Relaxed structures from a DFT study of interstitial As in Y3Al5O12 (Ia-3d)

They can include metastable forms and reference structures, such as a clean host or a free molecule. Learned potentials proposed many of the starting structures, and made any amorphous part.

A periodic cell (Al20AsO48Y12, charge +3), relaxed in DD-RSH-CAM:
81
Lattice="6.0052 6.0052 -6.0052 6.0052 6.0052 6.0052 6.0052 -6.0052 -6.0052" pbc="T T T"
O 11.442 0.322 -10.24
O 13.311 2.515 -8.656
As 10.991 1.009 -8.63
O 9.326 1.241 -8.402
Al 12.051 3.053 -7.517
O 8.428 3.403 -7.203
O 7.823 -0.351 -6.62
O 11.437 1.803 -6.352
O 12.573 4.263 -6.369
O 6.548 -4.172 -6.285
Al 9.055 -1.467 -6.055
Y 14.814 4.504 -6.104
Al 9.012 4.545 -5.991
Y 8.994 1.519 -5.928
O 6.687 1.754 -5.697
O 10.259 -0.323 -5.442
O 5.489 4.191 -5.432
O 7.785 5.692 -5.383
O 13.771 6.428 -5.441
O 8.463 -2.578 -4.808
O 14.333 2.589 -4.816
O 9.591 3.408 -4.772
Y 6.142 -2.757 -4.506
Al 6.269 2.862 -4.504
Y 11.968 3.057 -4.477
O 6.373 -0.526 -4.22
O 11.671 5.428 -4.206
O 12.362 0.626 -4.128
Al 4.854 4.655 -3.762
O 15.174 4.696 -3.755
O 8.612 1.269 -3.596
O 9.415 7.238 -3.592
O 4.885 2.802 -3.395
O 13.216 8.478 -3.351
O 7.282 3.66 -3.322
Al 9.05 -2.949 -3.012
Y 4.494 -0.054 -2.964
Al 7.499 0.053 -2.997
Al 9.058 3.031 -2.959
Al 14.848 2.976 -2.997
Y 7.689 6.01 -3.018
Al 10.569 6.044 -2.998
Y 13.533 5.997 -3.018
Y 10.482 0.035 -2.944
O 4.811 -2.294 -2.626
O 10.777 2.406 -2.605
O 13.155 3.572 -2.608
O 8.623 -1.153 -2.413
O 2.677 1.223 -2.418
O 9.429 4.838 -2.388
O 5.393 5.37 -2.089
O 6.332 0.671 -1.822
O 11.681 6.645 -1.799
Al 11.964 3.009 -1.464
Y 11.991 9.009 -1.505
Y 6.081 2.929 -1.425
O 3.571 3.369 -1.252
O 8.45 2.665 -1.17
O 9.619 8.678 -1.199
O 4.209 -0.317 -0.571
O 10.216 0.32 -0.574
O 7.752 6.359 -0.621
O 11.415 4.265 -0.364
Al 12.033 0.057 -0.069
Al 12.022 6.023 -0.05
Al 5.979 0.048 0.036
Al 9.044 1.509 0.043
Y 3.03 1.553 0.013
Y 9.045 4.521 0.017
Al 8.995 7.516 -0.014
Al 6.056 6.051 0.205
O 6.562 4.259 0.345
O 5.404 1.83 0.399
O 10.227 6.414 0.596
O 9.635 2.65 1.268
Al 5.994 3.052 1.521
O 8.613 4.837 2.398
O 4.803 3.65 2.664
Al 8.931 3.129 2.992
Al 7.508 6.036 3.045
O 6.379 5.425 4.254

A periodic cell (Al20AsO48Y12, charge +2, net moment 1 μB), relaxed in DD-RSH-CAM:
81
Lattice="6.0052 6.0052 -6.0052 6.0052 6.0052 6.0052 6.0052 -6.0052 -6.0052" pbc="T T T"
O 11.461 0.175 -10.229
As 10.97 1.294 -8.934
O 13.295 2.554 -8.63
O 9.291 1.341 -8.503
Al 12.064 3.114 -7.478
O 8.412 3.43 -7.205
O 7.827 -0.345 -6.653
O 11.443 1.849 -6.366
O 12.615 4.286 -6.317
O 6.523 -4.171 -6.244
Al 9.047 -1.473 -6.082
Y 9.037 1.528 -5.993
Al 9.012 4.548 -5.984
Y 14.885 4.516 -6.04
Al 11.995 6.055 -5.953
O 6.696 1.745 -5.736
O 10.259 -0.336 -5.503
O 5.431 4.14 -5.427
O 7.773 5.679 -5.393
O 13.793 6.438 -5.4
O 8.46 -2.547 -4.799
O 14.348 2.592 -4.795
O 9.631 3.394 -4.798
Y 6.163 -2.686 -4.492
Al 6.225 2.823 -4.53
Y 11.974 3.03 -4.481
O 6.377 -0.469 -4.224
O 12.342 0.605 -4.19
O 11.665 5.442 -4.192
O 15.199 4.683 -3.662
O 8.656 1.227 -3.627
O 9.371 7.245 -3.578
Al 4.892 4.604 -3.548
O 4.885 2.706 -3.367
O 7.327 3.55 -3.408
O 13.174 8.502 -3.329
Al 9.033 -2.95 -2.992
Y 10.492 0.017 -2.983
Al 7.517 0.053 -2.988
Al 9.063 3.009 -2.999
Al 14.826 2.964 -2.967
Y 7.589 5.95 -2.964
Al 10.53 6.047 -3.005
Y 13.528 6.011 -3.012
Y 4.485 0.012 -2.948
O 4.816 -2.197 -2.569
O 10.782 2.389 -2.607
O 13.135 3.57 -2.602
O 8.635 -1.152 -2.391
O 2.629 1.217 -2.407
O 9.406 4.82 -2.405
O 5.682 5.057 -1.984
O 6.357 0.633 -1.796
O 11.654 6.648 -1.808
Al 11.954 2.996 -1.452
Y 11.973 9.019 -1.494
Y 6.151 2.933 -1.415
O 8.466 2.649 -1.197
O 3.523 3.329 -1.242
O 9.614 8.687 -1.187
O 10.219 0.335 -0.558
O 7.77 6.371 -0.626
O 4.207 -0.298 -0.544
O 11.417 4.281 -0.375
Al 12.023 0.03 -0.054
Al 12.021 6.039 -0.069
Al 9.043 1.524 0.039
Y 9.037 4.536 0.005
Al 8.99 7.524 -0.009
Y 3.014 1.546 0.052
Al 6.033 6.005 0.063
O 5.403 1.831 0.411
O 6.618 4.239 0.391
O 10.229 6.428 0.593
O 9.577 2.711 1.239
Al 5.978 3.06 1.528
O 8.617 4.867 2.395
O 4.779 3.656 2.663
Al 8.875 3.17 2.99
Al 7.477 6.04 3.011
O 6.358 5.429 4.242

A periodic cell (Al20AsO48Y12, charge +1), relaxed in DD-RSH-CAM:
81
Lattice="6.0052 6.0052 -6.0052 6.0052 6.0052 6.0052 6.0052 -6.0052 -6.0052" pbc="T T T"
O 11.627 0.596 -10.236
Al 10.499 0.047 -9.025
Al 8.971 -2.646 -8.848
O 13.231 2.394 -8.66
O 9.364 1.242 -8.403
Al 12.025 3.006 -7.536
O 8.397 3.597 -7.22
O 7.824 -0.318 -6.561
O 12.533 4.3 -6.471
O 6.58 -4.237 -6.426
O 11.402 1.82 -6.385
Y 14.92 4.516 -6.151
Al 12.003 0.023 -6.077
Y 8.997 1.523 -5.996
Al 17.941 5.955 -5.982
Al 9.005 -1.459 -5.939
Al 9.043 4.563 -5.868
O 6.583 1.807 -5.637
O 13.782 6.39 -5.472
O 10.244 -0.314 -5.39
O 7.741 5.619 -5.371
O 14.14 2.705 -5.21
O 8.379 -2.631 -4.799
O 9.583 3.348 -4.776
Y 11.921 3.166 -4.554
Y 6.046 -3.029 -4.55
Al 5.934 2.994 -4.489
O 6.375 -0.592 -4.24
O 12.448 0.79 -4.166
O 11.638 5.452 -4.231
O 8.657 1.213 -3.606
O 15.333 4.898 -3.618
O 9.347 7.189 -3.636
O 7.171 3.567 -3.371
O 4.662 2.465 -3.341
O 13.201 8.462 -3.326
Al 8.985 -3.002 -3.06
Y 4.512 -0.042 -3.124
Y 13.46 6.098 -3.06
Al 7.504 0.019 -3.029
Y 10.575 0.03 -3.008
Al 8.988 2.986 -2.994
Y 7.483 5.981 -3.018
Al 10.486 5.993 -3.023
O 4.82 -2.468 -2.702
O 10.8 2.444 -2.651
O 13.158 3.861 -2.6
O 8.638 -1.196 -2.442
O 9.354 4.783 -2.444
O 2.495 0.453 -1.97
O 6.326 0.638 -1.862
O 5.589 5.419 -1.814
O 11.637 6.581 -1.826
Y 5.999 2.997 -1.504
Al 12.009 3.033 -1.525
Y 11.779 8.87 -1.47
O 9.598 8.603 -1.314
O 8.39 2.647 -1.232
O 3.541 3.391 -1.158
O 10.208 0.35 -0.658
O 7.77 6.312 -0.674
O 4.25 -0.356 -0.44
O 11.424 4.202 -0.354
Al 9.005 1.475 -0.086
Al 8.976 7.462 -0.127
Al 5.988 0.045 -0.04
Y 9.005 4.487 -0.015
Al 12.027 5.979 -0.03
Y 2.993 1.473 0.053
O 5.434 1.829 0.346
O 6.573 4.256 0.363
O 10.264 6.368 0.442
O 11.293 10.181 0.406
O 9.657 2.532 1.125
Al 6 3.033 1.494
O 8.711 4.541 2.334
As 8.101 7.299 2.356
O 4.741 3.574 2.574
Al 9.145 2.855 2.829
Al 7.802 4.918 3.759
O 6.197 5.139 4.266

A periodic cell (Al20AsO48Y12, net moment 1 μB), relaxed in DD-RSH-CAM:
81
Lattice="6.0052 6.0052 -6.0052 6.0052 6.0052 6.0052 6.0052 -6.0052 -6.0052" pbc="T T T"
O 11.657 0.62 -10.156
Al 10.473 -0.014 -8.992
O 13.192 2.429 -8.696
O 9.337 1.213 -8.46
Al 11.972 3.025 -7.561
O 8.652 3.478 -7.298
O 7.779 -0.376 -6.606
O 11.387 1.8 -6.453
O 6.472 -4.251 -6.389
O 12.569 4.226 -6.442
O 7.408 5.425 -6.276
Al 11.934 -0.002 -6.059
Y 8.942 1.559 -6.108
Al 8.982 -1.512 -6.033
Al 9.08 4.626 -5.91
Y 14.928 4.557 -5.94
O 6.529 1.826 -5.776
Al 17.727 6.078 -5.835
O 10.163 -0.334 -5.466
O 13.728 6.406 -5.454
O 8.387 -2.704 -4.854
O 14.318 2.631 -4.752
O 9.603 3.314 -4.835
Al 5.948 3.035 -4.591
Y 11.941 3.028 -4.555
O 8.968 5.868 -4.601
Y 5.992 -2.987 -4.539
O 6.335 -0.558 -4.276
O 12.299 0.644 -4.307
O 11.644 5.362 -4.343
O 8.595 1.242 -3.672
O 15.31 4.815 -3.583
O 7.18 3.616 -3.465
O 4.771 2.418 -3.413
O 13.125 8.377 -3.378
Al 10.334 5.893 -3.29
Y 10.419 0.049 -3.111
Al 7.464 0.058 -3.078
Al 8.944 3.02 -3.061
Y 13.447 6 -3.068
Al 8.907 -2.888 -3.034
Y 4.527 0.025 -3.036
Al 14.975 3.031 -3.028
O 9.67 7.485 -3.025
Y 7.556 6.105 -2.88
O 4.814 -2.412 -2.752
O 10.744 2.391 -2.67
O 13.161 3.573 -2.644
O 8.582 -1.146 -2.514
O 2.629 1.238 -2.51
O 9.331 4.737 -2.364
O 6.372 0.643 -1.85
O 11.636 6.255 -1.899
O 5.616 5.398 -1.812
Y 11.351 8.368 -1.655
Y 5.982 3.018 -1.553
Al 11.938 2.99 -1.536
O 8.334 2.644 -1.266
O 3.557 3.372 -1.254
O 9.313 8.822 -1.099
O 4.232 -0.322 -0.785
O 10.127 0.401 -0.62
O 7.735 6.372 -0.586
O 11.381 4.167 -0.344
Y 2.905 1.454 -0.185
Al 5.958 0.026 -0.078
Al 8.9 1.536 -0.05
Y 9.049 4.51 -0.097
Al 12.008 5.929 -0.065
Al 8.876 7.55 0.01
O 5.346 1.814 0.329
O 6.546 4.229 0.338
O 10.214 6.487 0.398
O 11.183 10.312 0.495
O 9.55 2.609 1.162
Al 5.944 3.032 1.472
O 8.778 4.872 2.146
O 4.742 3.745 2.574
Al 7.63 6.107 2.637
Al 9.032 2.989 2.938
As 6.781 4.643 4.253

A periodic cell (Al20AsO48Y12, charge -1), relaxed in DD-RSH-CAM:
81
Lattice="6.0052 6.0052 -6.0052 6.0052 6.0052 6.0052 6.0052 -6.0052 -6.0052" pbc="T T T"
O 11.67 0.62 -10.182
Al 10.484 -0.025 -9.024
O 13.2 2.43 -8.691
O 9.347 1.188 -8.487
Al 11.965 3.028 -7.568
O 8.782 3.378 -7.249
O 7.779 -0.387 -6.602
O 11.391 1.796 -6.467
O 6.487 -4.23 -6.385
O 12.565 4.221 -6.442
O 7.44 5.425 -6.298
Al 11.94 0.006 -6.068
Y 8.959 1.555 -6.105
Al 8.986 -1.523 -6.033
Al 9.065 4.591 -5.942
Y 14.943 4.566 -5.946
Al 17.717 6.071 -5.895
O 6.522 1.824 -5.769
O 10.173 -0.347 -5.475
O 13.701 6.396 -5.436
O 8.386 -2.711 -4.853
O 14.332 2.636 -4.766
O 9.613 3.312 -4.806
Al 5.952 3.033 -4.581
Y 11.94 3.026 -4.56
O 8.973 5.849 -4.604
Y 5.992 -2.997 -4.541
O 6.342 -0.553 -4.277
O 12.31 0.67 -4.347
O 11.641 5.354 -4.336
O 8.583 1.252 -3.656
O 15.305 4.801 -3.582
O 7.184 3.615 -3.455
O 4.779 2.407 -3.403
O 13.118 8.327 -3.391
Al 10.334 5.891 -3.288
Al 7.465 0.056 -3.072
Y 10.424 0.069 -3.092
Al 8.946 3.023 -3.054
Y 13.45 5.996 -3.065
Al 8.925 -2.892 -3.035
Y 4.521 0.015 -3.036
Al 14.976 3.021 -3.035
O 9.671 7.48 -3.031
Y 7.559 6.101 -2.899
O 4.834 -2.394 -2.77
O 10.742 2.391 -2.659
O 13.159 3.565 -2.652
O 8.586 -1.148 -2.515
O 2.631 1.237 -2.525
O 9.333 4.737 -2.354
O 11.638 6.264 -1.891
O 6.374 0.637 -1.845
O 5.62 5.394 -1.825
Y 11.415 8.404 -1.675
Y 5.98 3.015 -1.549
Al 11.94 2.991 -1.534
O 3.552 3.358 -1.255
O 8.317 2.653 -1.248
O 9.355 8.827 -1.104
O 4.234 -0.323 -0.787
O 10.068 0.441 -0.555
O 7.747 6.379 -0.604
O 11.378 4.167 -0.342
Y 2.875 1.423 -0.194
Al 5.949 0.021 -0.073
Y 9.045 4.516 -0.084
Al 12.006 5.935 -0.065
Al 8.856 1.555 -0.007
Al 8.896 7.554 -0.004
O 5.354 1.817 0.324
O 6.558 4.234 0.337
O 10.214 6.477 0.414
O 11.174 10.314 0.552
O 9.522 2.632 1.186
Al 5.956 3.03 1.47
O 8.78 4.876 2.156
O 4.738 3.738 2.545
Al 7.613 6.097 2.636
Al 9.012 3 2.985
As 6.56 4.832 4.219

A periodic cell (Al20AsO48Y12, charge -2, net moment 1 μB), relaxed in DD-RSH-CAM:
81
Lattice="6.0052 6.0052 -6.0052 6.0052 6.0052 6.0052 6.0052 -6.0052 -6.0052" pbc="T T T"
As 11.182 0.967 -10.393
Al 10.384 -0.284 -8.713
O 13.28 2.482 -8.587
O 9.246 1.115 -8.191
Al 12.005 3.027 -7.517
O 8.456 3.404 -7.237
O 6.756 -4.13 -6.514
O 7.745 -0.371 -6.499
O 12.579 4.267 -6.383
O 11.424 1.866 -6.335
Al 9.033 -1.447 -5.989
Y 8.96 1.544 -5.967
Al 9.058 4.53 -6.043
Y 15.051 4.563 -6.023
Al 12.031 0.08 -5.895
O 6.563 1.9 -5.633
O 7.805 5.627 -5.526
O 13.806 6.386 -5.423
O 10.194 -0.315 -5.338
O 8.486 -2.601 -4.788
O 14.403 2.668 -4.824
O 9.641 3.42 -4.818
Y 6.282 -2.665 -4.499
Y 11.981 3.085 -4.518
Al 5.957 3.279 -4.465
O 6.385 -0.433 -4.19
O 12.386 0.687 -4.205
O 11.607 5.485 -4.231
O 8.727 1.198 -3.601
O 5.656 4.826 -3.619
O 9.33 7.225 -3.624
O 15.155 4.746 -3.517
O 4.761 2.41 -3.384
O 7.362 3.352 -3.344
O 13.203 8.416 -3.338
Al 3.007 -2.966 -2.986
Y 10.5 -0.034 -3.05
Y 4.523 0.105 -3.006
Al 7.544 0.094 -2.966
Al 9.051 2.989 -2.968
Al 14.96 3.013 -3.017
Al 10.46 6.033 -3.013
Y 13.478 6.05 -3.019
Al 9.024 9.001 -2.97
Y 7.394 5.978 -2.925
O 4.825 -2.35 -2.667
O 10.801 2.486 -2.651
O 13.154 3.631 -2.665
O 8.604 -1.218 -2.46
O 2.645 1.266 -2.429
O 9.349 4.834 -2.4
O 6.392 0.651 -1.779
O 11.61 6.614 -1.793
Y 6.03 3.097 -1.549
Al 11.992 3.062 -1.509
O 5.601 5.471 -1.464
Y 11.994 8.956 -1.519
O 8.455 2.678 -1.179
O 3.587 3.439 -1.212
O 9.602 8.642 -1.223
O 10.096 0.397 -0.912
O 4.228 -0.301 -0.619
O 7.803 6.407 -0.551
O 11.405 4.263 -0.346
Al 6.019 0.054 -0.02
Y 2.99 1.53 -0.01
Al 9.042 1.514 0.009
Y 8.993 4.529 0.021
Al 11.989 6.119 0.014
Al 9.009 7.543 -0.001
O 11.358 10.237 0.082
O 5.431 1.846 0.335
O 6.644 4.255 0.457
O 10.22 6.413 0.591
O 9.351 2.75 1.238
Al 6.029 3.013 1.501
O 8.686 4.88 2.429
O 4.79 3.575 2.63
Al 7.542 6.076 2.948
O 6.416 5.42 4.083
Al 6.1 5.976 5.744

A periodic cell (Al20AsO48Y12, charge -3), relaxed in HSE06:
81
Lattice="6.0052 6.0052 -6.0052 6.0052 6.0052 6.0052 6.0052 -6.0052 -6.0052" pbc="T T T"
As 11.162 1.114 -10.669
Al 8.99 3.031 -8.976
Al 10.474 -0.219 -8.924
O 13.255 2.422 -8.606
O 9.277 1.156 -8.284
O 11.595 -0.323 -7.545
Al 11.991 3.038 -7.528
O 8.45 3.399 -7.201
O 7.759 -0.398 -6.533
O 7.037 -3.767 -6.411
O 12.604 4.271 -6.387
O 11.394 1.917 -6.308
Al 6.21 5.667 -6.052
Al 9.084 -1.449 -6.037
Y 8.981 1.52 -5.979
Al 9.121 4.499 -6.011
Y 14.957 4.584 -6.038
Al 12.011 0.115 -5.905
O 6.574 1.826 -5.681
O 10.23 -0.312 -5.367
O 7.883 5.576 -5.405
O 13.747 6.409 -5.341
O 8.624 -2.569 -4.766
O 14.352 2.653 -4.803
O 9.683 3.383 -4.787
Y 6.405 -2.606 -4.532
Al 5.958 3.12 -4.452
Y 11.981 3.084 -4.486
O 6.388 -0.388 -4.192
O 12.37 0.689 -4.168
O 11.569 5.455 -4.241
O 8.83 1.124 -3.653
O 15.199 4.76 -3.616
O 9.347 7.247 -3.619
O 5.761 4.619 -3.481
O 4.716 2.311 -3.413
O 7.369 3.014 -3.409
O 13.138 8.392 -3.287
Y 10.507 -0.089 -3.016
Y 4.508 0.078 -2.996
Al 7.567 0.131 -2.957
Al 9.067 2.936 -2.953
Al 14.979 3.027 -3.026
Al 10.425 5.998 -3.02
Y 13.489 6.049 -3.032
Al 9.04 9.007 -2.982
Y 7.351 6.108 -2.944
O 4.819 -2.336 -2.689
O 13.172 3.715 -2.683
O 10.841 2.492 -2.576
O 8.514 -1.292 -2.502
O 2.63 1.296 -2.373
O 9.252 4.827 -2.44
O 6.4 0.665 -1.762
O 11.576 6.581 -1.8
Y 6.059 3.159 -1.624
Al 12.04 3.141 -1.466
Y 11.941 8.869 -1.523
O 3.672 3.466 -1.269
O 8.45 2.698 -1.185
O 9.593 8.639 -1.224
O 9.782 0.322 -1.03
O 4.246 -0.317 -0.637
O 7.783 6.442 -0.555
O 11.338 4.316 -0.329
Al 6.018 0.078 -0.012
Al 9.034 1.53 0.048
Y 3.052 1.563 -0.011
Y 8.956 4.549 0.016
Al 11.968 6.095 0.009
Al 8.996 7.552 0.021
O 11.336 10.118 0.143
O 5.408 1.865 0.338
O 6.603 4.295 0.408
O 10.199 6.423 0.614
O 9.086 2.828 1.255
Al 6.046 3.035 1.488
O 8.643 4.907 2.491
O 4.821 3.619 2.655
Al 7.52 6.11 3.022
O 6.416 5.468 4.211

A periodic cell (Al20AsO48Y12, charge -3), relaxed in DD-RSH-CAM:
81
Lattice="6.0052 6.0052 -6.0052 6.0052 6.0052 6.0052 6.0052 -6.0052 -6.0052" pbc="T T T"
As 11.182 1.097 -10.689
Al 10.482 -0.235 -8.927
O 13.256 2.442 -8.601
O 9.274 1.142 -8.294
O 11.596 -0.307 -7.545
Al 11.99 3.042 -7.527
O 8.475 3.393 -7.208
O 7.76 -0.402 -6.512
O 7.048 -3.708 -6.416
O 12.591 4.273 -6.386
O 11.413 1.919 -6.308
Al 6.231 5.634 -6.06
Al 9.081 -1.452 -6.032
Y 8.985 1.513 -5.985
Al 9.134 4.496 -6.023
Y 14.948 4.585 -6.039
Al 12.007 0.112 -5.905
O 6.566 1.818 -5.681
O 10.228 -0.315 -5.377
O 7.897 5.57 -5.442
O 13.743 6.408 -5.348
O 8.639 -2.571 -4.76
O 14.363 2.654 -4.806
O 9.673 3.382 -4.797
Y 6.412 -2.598 -4.536
Y 11.97 3.085 -4.488
Al 5.962 3.116 -4.439
O 6.387 -0.379 -4.185
O 12.364 0.672 -4.169
O 11.56 5.467 -4.241
O 8.83 1.124 -3.635
O 15.204 4.755 -3.606
O 9.343 7.247 -3.6
O 5.763 4.603 -3.463
O 4.716 2.316 -3.41
O 7.369 3.003 -3.404
O 13.131 8.408 -3.284
Al 2.983 -2.97 -2.974
Y 10.5 -0.092 -3.01
Y 4.51 0.082 -2.994
Al 7.567 0.128 -2.957
Al 14.975 3.028 -3.031
Al 10.421 5.997 -3.021
Y 13.494 6.048 -3.043
Al 9.037 9.009 -2.98
Al 9.061 2.934 -2.948
Y 7.348 6.125 -2.928
O 4.82 -2.346 -2.685
O 13.168 3.715 -2.696
O 10.84 2.526 -2.574
O 8.518 -1.29 -2.516
O 2.623 1.297 -2.392
O 9.243 4.834 -2.45
O 6.405 0.651 -1.762
O 11.576 6.567 -1.804
Y 6.045 3.147 -1.624
Al 12.044 3.167 -1.471
Y 11.925 8.845 -1.522
O 3.659 3.467 -1.264
O 8.457 2.707 -1.18
O 9.581 8.642 -1.219
O 9.753 0.323 -1.025
O 4.251 -0.313 -0.63
O 7.787 6.436 -0.54
O 11.346 4.328 -0.326
Al 6.015 0.079 -0.012
Al 9.02 1.533 0.045
Y 3.048 1.57 -0.016
Y 8.964 4.545 0.029
Al 11.969 6.095 0.014
Al 8.993 7.552 0.024
O 11.373 10.101 0.149
O 5.418 1.865 0.342
O 6.592 4.287 0.404
O 10.197 6.427 0.601
O 9.08 2.818 1.258
Al 6.04 3.036 1.49
O 8.643 4.91 2.499
O 4.819 3.607 2.659
Al 7.516 6.11 3.017
O 6.414 5.486 4.208

A periodic cell (Al20AsO48Y12, charge +5), relaxed in r2SCAN:
81
Lattice="6.0052 6.0052 -6.0052 6.0052 6.0052 6.0052 6.0052 -6.0052 -6.0052" pbc="T T T"
O 11.564 0.373 -9.998
O 13.245 2.399 -8.703
Al 10.814 0.706 -8.356
O 9.23 1.277 -8.346
Al 12.075 3.046 -7.564
O 8.363 3.419 -7.195
O 11.406 1.535 -6.825
O 7.794 -0.421 -6.624
O 12.595 4.162 -6.359
O 6.578 -4.191 -6.314
Y 8.918 1.499 -6.07
Y 14.919 4.503 -6.076
Al 9.037 -1.512 -6.024
Al 8.963 4.509 -5.951
Al 11.967 5.98 -5.944
O 6.641 1.722 -5.759
O 10.228 -0.306 -5.412
O 7.749 5.687 -5.382
O 13.779 6.36 -5.406
O 8.435 -2.609 -4.781
O 14.393 2.621 -4.763
O 9.575 3.305 -4.758
Y 6.065 -2.853 -4.542
Y 12.031 3.014 -4.477
O 6.333 -0.555 -4.193
O 12.367 0.665 -4.199
Al 6.629 2.293 -4.175
O 11.669 5.329 -4.209
As 5.228 4.503 -3.755
O 8.16 1.466 -3.582
O 15.491 4.661 -3.642
O 9.447 7.235 -3.598
O 7.015 3.902 -3.498
O 4.989 2.623 -3.422
O 13.179 8.403 -3.318
Y 10.513 -0.021 -2.959
Al 10.575 6.003 -3.018
Y 13.545 6.002 -3.004
Y 4.439 -0.157 -2.916
Al 7.423 -0.047 -2.913
Al 14.885 2.926 -2.946
Al 9.16 3.05 -2.911
Y 7.686 6.121 -2.948
O 4.79 -2.453 -2.649
O 10.792 2.332 -2.622
O 13.191 3.591 -2.634
O 8.629 -1.163 -2.395
O 2.667 1.182 -2.405
O 9.405 4.798 -2.415
O 5.487 5.106 -1.959
O 11.67 6.604 -1.808
O 6.284 0.597 -1.742
Al 11.988 2.994 -1.483
Y 11.984 9.007 -1.449
Y 6.035 2.884 -1.292
O 8.402 2.656 -1.218
O 3.601 3.314 -1.232
O 9.58 8.647 -1.21
O 10.226 0.377 -0.596
O 7.764 6.346 -0.584
O 4.202 -0.4 -0.547
O 11.369 4.229 -0.395
Al 12.042 0.07 -0.107
Al 11.981 5.974 -0.071
Y 3.016 1.497 0.04
Al 9.011 1.5 0.037
Y 9.029 4.5 0.049
Al 9.018 7.502 0.027
Al 6.071 5.952 0.174
O 6.568 4.204 0.422
O 5.384 1.766 0.465
O 11.344 10.345 0.502
O 10.231 6.376 0.634
O 9.619 2.626 1.249
Al 5.965 3 1.59
O 8.588 4.774 2.387
O 4.773 3.673 2.685
Al 3.039 3.022 2.983
Al 8.911 3.029 2.998
Al 7.498 6.008 3.003
O 6.349 5.411 4.207

A periodic cell (Al20AsO48Y12, charge +4, atomic moments summing to 0.9 μB), relaxed in r2SCAN:
81
Lattice="6.0052 6.0052 -6.0052 6.0052 6.0052 6.0052 6.0052 -6.0052 -6.0052" pbc="T T T"
O 11.652 0.593 -10.243
Al 10.476 0.019 -9.053
Al 9.05 -2.825 -8.95
O 13.21 2.404 -8.659
O 9.357 1.232 -8.414
Al 12.002 3.014 -7.532
O 8.453 3.604 -7.263
O 7.774 -0.348 -6.664
O 6.583 -4.246 -6.381
O 11.366 1.811 -6.402
O 12.614 4.228 -6.382
Al 11.892 -0.008 -6.126
Al 8.967 -1.468 -6.016
Y 8.96 1.501 -6.012
Y 14.974 4.559 -6.047
Al 9.221 4.513 -5.885
O 7.843 5.629 -5.812
O 6.59 1.801 -5.663
O 10.189 -0.339 -5.426
O 13.762 6.4 -5.371
O 8.363 -2.593 -4.801
O 9.633 3.332 -4.754
O 14.367 2.396 -4.741
Y 6.008 -2.998 -4.54
Al 5.965 3 -4.507
Y 11.895 3.111 -4.515
O 12.295 0.686 -4.276
O 11.57 5.413 -4.262
O 6.402 -0.591 -4.236
O 8.645 1.228 -3.652
O 15.338 4.82 -3.659
O 9.307 7.198 -3.648
O 4.718 2.383 -3.35
O 7.201 3.632 -3.411
O 13.22 8.461 -3.328
Al 8.961 -2.955 -3.043
Y 4.67 -0.026 -3.002
Al 7.553 0.016 -3.032
Y 10.497 -0.011 -3.005
Al 8.978 2.968 -3.003
Y 7.455 6.018 -2.97
Al 10.467 6.01 -3.027
Y 13.461 6.05 -3.023
Al 15.038 8.929 -3.048
O 4.766 -2.373 -2.672
O 13.238 3.573 -2.686
O 10.779 2.394 -2.634
O 8.642 -1.2 -2.399
O 2.423 1.05 -2.389
O 9.338 4.79 -2.43
O 6.42 0.622 -1.811
O 5.577 5.388 -1.83
O 11.575 6.616 -1.805
Al 1.865 -0.695 -1.722
Y 6.02 3.017 -1.508
Al 12.022 2.972 -1.523
Y 11.849 8.951 -1.505
O 9.58 8.694 -1.261
O 8.363 2.632 -1.243
O 3.569 3.365 -1.205
O 4.252 -0.32 -0.675
O 10.137 0.392 -0.592
O 7.779 6.385 -0.636
O 11.422 4.218 -0.408
Y 9.081 4.475 -0.167
Al 9.088 7.476 -0.176
Al 11.854 0.02 0.008
Al 6.036 0.05 -0.017
Al 8.943 1.528 0.004
Al 12.031 5.992 -0.031
Y 3.072 1.581 0.117
O 5.422 1.825 0.36
O 6.619 4.288 0.357
O 11.314 10.217 0.402
O 10.232 6.362 0.577
O 9.559 2.7 1.187
Al 6.023 3.06 1.496
As 7.968 6.6 1.958
O 4.739 3.588 2.578
O 8.5 4.885 2.577
O 6.171 5.295 4.263
